Computed properties of YTiVIr2 (I-4m2)

YTiVIr2 was built from YTiNbIr2 (I-4m2) by replacing Nb by V.

r2SCAN: meta-GGA DFT (our DFT code), gave the structure
HSE06: hybrid DFT (our DFT code), relaxed for itself
PBEsol: plane-wave DFT (our DFT code), relaxed for itself
RPA@r2SCAN: random-phase approximation (VASP), at the r2SCAN geometry

Computing times, on virtual CPUs of a shared AMD EPYC server
Method | k-points | One run
r2SCAN (our DFT code) | 9×9×9 | 54 s on 1 CPU
r2SCAN (VASP) | 9×9×9 | not given
PBEsol (our DFT code) | 9×9×9 | 38 s on 1 CPU
LAK (VASP) | 9×9×9 | not given
TM (VASP) | 9×9×9 | not given
HSE06 (our DFT code) | 7×7×7 | 2 min on 4 CPUs
HSE03 (our DFT code) | 7×7×7 | 1.7 min on 4 CPUs
RPA@r2SCAN (VASP) | n/a | not given
One run is the wall time to compute the 5-atom cell from scratch, at fixed geometry with those k-points, plus any analysis of its bands, orbitals and charges, which differs between methods. The RPA's time for a cell covers about twenty starts of its program, on the primitive cell and several k-meshes, which count as one run.

The RPA's numerical error is about 5 meV per atom in a crystal with a clear gap and 15 in one without, or at times three times that, so it doesn't resolve smaller differences. HSE06 tends to make a metal's bands too wide and its moments too large, so a GGA is often nearer to measurement. The density of states is a broadened average over interpolated bands, and can be 20% or more from the value at the Fermi level itself.

Property | r2SCAN | HSE06 | PBEsol | RPA@r2SCAN
Formation energy (eV/atom) | −0.795 | −0.831 | −0.659 | −0.672
Volume per atom (Å³) | 18.52 | 18.34 | 18.14 | n/a
Bulk modulus (GPa) | n/a | 175 | 172 | n/a
Density of states at E_F (states/eV per atom) | 0.72 | 0.50 | 0.75 | n/a
Shear modulus (GPa) | n/a | 56 | 52 | n/a
Debye temperature from elasticity (K) | n/a | 294 | 285 | n/a
Highest phonon at Γ (cm⁻¹) | n/a | 306 | 307 | n/a

It has no band gap in r2SCAN. It has none in HSE06 or HSE03 either.

At 0 K, PBEsol finds no imaginary vibration at the zone centre.

data_YTiVIr2
_symmetry_space_group_name_H-M 'I-4m2'
_symmetry_Int_Tables_number 119
_cell_length_a 4.226
_cell_length_b 4.226
_cell_length_c 10.373
_cell_angle_alpha 90
_cell_angle_beta 90
_cell_angle_gamma 90
loop_
_atom_site_label
_atom_site_fract_x
_atom_site_fract_y
_atom_site_fract_z
Ti1 0.5 0 0.25
Y1 0 0 0
V1 0 0.5 0.25
Ir1 0 0 0.3758